Relaxed structures: V2FeCu5

In V2FeCu5, every Cu atom was replaced by Al, Pd or Pt. Each began in the structure of V2FeCu5, and the atoms and the lattice relaxed within its symmetry.

V2FePd5 (P-4m2), held on the lattice of V2FeCu5, spin-polarized, relaxed in PBEsol (VASP) (doubtful):
{"group": "P-4m2", "cell": {"a": 3.992, "c": 5.864}, "sites": [["Fe", "1d", 0, 0, 0.5], ["Pd", "1a", 0, 0, 0], ["Pd", "1b", 0.5, 0.5, 0], ["Pd", "1c", 0.5, 0.5, 0.5], ["Pd", "2g", 0, 0.5, 0.7404], ["V", "2g", 0, 0.5, 0.2647]]}
